Relaxed structures: MnFeCo3Ni3

In MnFeCo3Ni3, one Mn atom in 4 was replaced by Li, Mg or V. All runs used one cell of 32 atoms, in which the atoms and the lattice relaxed.

Li substituting for Mn in MnFeCo3Ni3 (Pmmm), 1 in 4, spin-polarized, relaxed in r2SCAN:
{"group": "Fmmm", "cell": {"a": 7.051, "b": 13.956, "c": 14.448}, "sites": [["Co", "16m", 0, 0.1274, 0.3751], ["Co", "16m", 0, 0.1275, 0.1239], ["Co", "16n", 0.2482, 0, 0.1228], ["Fe", "8c", 0, 0.25, 0.25], ["Fe", "8h", 0, 0.2483, 0.5], ["Li", "4a", 0, 0, 0], ["Mn", "4b", 0, 0, 0.5], ["Mn", "8i", 0, 0, 0.2486], ["Ni", "16j", 0.25, 0.25, 0.1256], ["Ni", "16k", 0.25, 0.1271, 0.25], ["Ni", "16o", 0.2486, 0.1278, 0]]}

Li substituting for Mn in MnFeCo3Ni3 (Pmmm), 1 in 4, spin-polarized, relaxed in PBEsol:
{"group": "Fmmm", "cell": {"a": 6.999, "b": 13.812, "c": 13.926}, "sites": [["Co", "16m", 0, 0.1239, 0.3751], ["Co", "16m", 0, 0.1245, 0.1257], ["Co", "16n", 0.2498, 0, 0.374], ["Fe", "8c", 0, 0.25, 0.25], ["Fe", "8h", 0, 0.2498, 0.5], ["Li", "4a", 0, 0, 0], ["Mn", "4b", 0, 0, 0.5], ["Mn", "8i", 0, 0, 0.2497], ["Ni", "16j", 0.25, 0.25, 0.1248], ["Ni", "16k", 0.25, 0.1264, 0.25], ["Ni", "16o", 0.2497, 0.1258, 0]]}

Mg substituting for Mn in MnFeCo3Ni3 (Pmmm), 1 in 4, spin-polarized, relaxed in r2SCAN:
{"group": "Fmmm", "cell": {"a": 6.875, "b": 14.331, "c": 14.618}, "sites": [["Co", "16m", 0, 0.128, 0.3745], ["Co", "16m", 0, 0.1282, 0.1261], ["Co", "16n", 0.2437, 0, 0.3738], ["Fe", "8c", 0, 0.25, 0.25], ["Fe", "8h", 0, 0.2491, 0], ["Mg", "4a", 0, 0, 0], ["Mn", "4b", 0, 0, 0.5], ["Mn", "8i", 0, 0, 0.2484], ["Ni", "16j", 0.25, 0.25, 0.1254], ["Ni", "16k", 0.25, 0.1298, 0.25], ["Ni", "16o", 0.2461, 0.1311, 0.5]]}

Mg substituting for Mn in MnFeCo3Ni3 (Pmmm), 1 in 4, spin-polarized, relaxed in PBEsol:
{"group": "Fmmm", "cell": {"a": 7.025, "b": 13.887, "c": 13.983}, "sites": [["Co", "16m", 0, 0.1245, 0.3745], ["Co", "16m", 0, 0.1271, 0.128], ["Co", "16n", 0.2431, 0, 0.3715], ["Fe", "8c", 0, 0.25, 0.25], ["Fe", "8h", 0, 0.2485, 0], ["Mg", "4a", 0, 0, 0], ["Mn", "4b", 0, 0, 0.5], ["Mn", "8i", 0, 0, 0.248], ["Ni", "16j", 0.25, 0.25, 0.125], ["Ni", "16k", 0.25, 0.127, 0.25], ["Ni", "16o", 0.2454, 0.1278, 0.5]]}

V substituting for Mn in MnFeCo3Ni3 (Pmmm), 1 in 4, spin-polarized, relaxed in r2SCAN (doubtful):
{"group": "Fmmm", "cell": {"a": 6.976, "b": 14.092, "c": 14.478}, "sites": [["Co", "16m", 0, 0.1267, 0.3749], ["Co", "16m", 0, 0.1269, 0.1241], ["Co", "16n", 0.2478, 0, 0.1233], ["Fe", "8c", 0, 0.25, 0.25], ["Fe", "8h", 0, 0.2497, 0.5], ["Mn", "4b", 0, 0, 0.5], ["Mn", "8i", 0, 0, 0.2492], ["Ni", "16j", 0.25, 0.25, 0.1252], ["Ni", "16k", 0.25, 0.1287, 0.25], ["Ni", "16o", 0.2494, 0.1287, 0], ["V", "4a", 0, 0, 0]]}

V substituting for Mn in MnFeCo3Ni3 (Pmmm), 1 in 4, spin-polarized, relaxed in PBEsol (doubtful):
{"group": "Fmmm", "cell": {"a": 7.035, "b": 13.852, "c": 13.859}, "sites": [["Co", "16m", 0, 0.1247, 0.1244], ["Co", "16m", 0, 0.1249, 0.3758], ["Co", "16o", 0.2497, 0.1242, 0], ["Fe", "8c", 0, 0.25, 0.25], ["Fe", "8i", 0, 0, 0.2495], ["Mn", "4b", 0, 0, 0.5], ["Mn", "8h", 0, 0.2489, 0], ["Ni", "16j", 0.25, 0.25, 0.1261], ["Ni", "16k", 0.25, 0.125, 0.25], ["Ni", "16n", 0.249, 0, 0.3736], ["V", "4a", 0, 0, 0]]}
